Relaxed structures: In2PAs

One point defect at a time was put into In2PAs: In-on-As antisite; In vacancy. The perfect cell has 36 atoms. Its lattice was held, and the atoms relaxed.

In2PAs (P3m1), relaxed in r2SCAN (VASP):
{"group": "P3m1", "cell": {"a": 3.917, "c": 6.679}, "sites": [["As", "1c", "2/3", "1/3", 0.9999], ["In", "1a", 0, 0, 0.2582], ["In", "1a", 0, 0, 0.7418], ["P", "1b", "1/3", "2/3", 0.5]]}

In2PAs (P3m1), relaxed in PBEsol (VASP):
{"group": "P3m1", "cell": {"a": 3.874, "c": 6.708}, "sites": [["As", "1c", "2/3", "1/3", 0.9997], ["In", "1a", 0, 0, 0.26], ["In", "1a", 0, 0, 0.7401], ["P", "1b", "1/3", "2/3", 0.5002]]}

A neutral In-on-As antisite in In2PAs (P3m1), 36-atom cell, relaxed in r2SCAN (VASP):
{"group": "R3m", "cell": {"a": 11.752, "c": 20.036}, "sites": [["As", "3a", 0, 0, 0.2297], ["As", "3a", 0, 0, 0.5522], ["As", "18c", 0.0008, 0.3257, 0.8885], ["In", "3a", 0, 0, 0.8872], ["In", "9b", 0.0934, 0.5467, 0.6486], ["In", "9b", 0.0966, 0.5483, 0.4606], ["In", "9b", 0.1066, 0.5533, 0.1367], ["In", "9b", 0.1094, 0.2188, 0.637], ["In", "9b", 0.1099, 0.2199, 0.1405], ["In", "9b", 0.111, 0.5555, 0.9761], ["P", "9b", 0.2157, 0.1078, 0.0551], ["P", "9b", 0.2206, 0.1103, 0.3939], ["P", "9b", 0.2216, 0.4431, 0.3848]]}

A neutral In-on-As antisite in In2PAs (P3m1), 36-atom cell, relaxed in PBEsol (VASP):
{"group": "R3m", "cell": {"a": 11.621, "c": 20.125}, "sites": [["As", "3a", 0, 0, 0.2282], ["As", "3a", 0, 0, 0.5526], ["As", "18c", 0.0014, 0.3265, 0.8886], ["In", "3a", 0, 0, 0.8879], ["In", "9b", 0.0938, 0.5469, 0.6487], ["In", "9b", 0.098, 0.549, 0.461], ["In", "9b", 0.1065, 0.5533, 0.1363], ["In", "9b", 0.11, 0.22, 0.6383], ["In", "9b", 0.1101, 0.2201, 0.1393], ["In", "9b", 0.1108, 0.5554, 0.9761], ["P", "9b", 0.2162, 0.1081, 0.054], ["P", "9b", 0.2193, 0.1097, 0.3937], ["P", "9b", 0.2216, 0.4433, 0.3857]]}

A neutral In vacancy in In2PAs (P3m1), 36-atom cell, relaxed in r2SCAN (VASP):
{"group": "R3m", "cell": {"a": 11.752, "c": 20.036}, "sites": [["As", "9b", 0.2151, 0.1075, 0.672], ["As", "9b", 0.2172, 0.1086, 0.329], ["As", "9b", 0.2176, 0.4351, 0.6654], ["In", "3a", 0, 0, 0.2149], ["In", "3a", 0, 0, 0.414], ["In", "3a", 0, 0, 0.5786], ["In", "3a", 0, 0, 0.7618], ["In", "3a", 0, 0, 0.9281], ["In", "18c", 0.0013, 0.3301, 0.5808], ["In", "18c", 0.0024, 0.3387, 0.7528], ["P", "9b", 0.0955, 0.5478, 0.8372], ["P", "9b", 0.1092, 0.2184, 0.4961], ["P", "9b", 0.1109, 0.2219, 0.8383]]}

A neutral In vacancy in In2PAs (P3m1), 36-atom cell, relaxed in PBEsol (VASP):
{"group": "R3m", "cell": {"a": 11.621, "c": 20.125}, "sites": [["As", "9b", 0.212, 0.106, 0.3272], ["As", "9b", 0.2151, 0.1075, 0.6721], ["As", "9b", 0.2181, 0.4363, 0.6655], ["In", "3a", 0, 0, 0.2197], ["In", "3a", 0, 0, 0.4172], ["In", "3a", 0, 0, 0.5788], ["In", "3a", 0, 0, 0.7614], ["In", "3a", 0, 0, 0.9245], ["In", "18c", 0.0012, 0.3295, 0.5807], ["In", "18c", 0.0027, 0.3306, 0.0865], ["P", "9b", 0.0958, 0.5479, 0.8366], ["P", "9b", 0.1096, 0.2193, 0.4964], ["P", "9b", 0.1109, 0.2217, 0.8387]]}
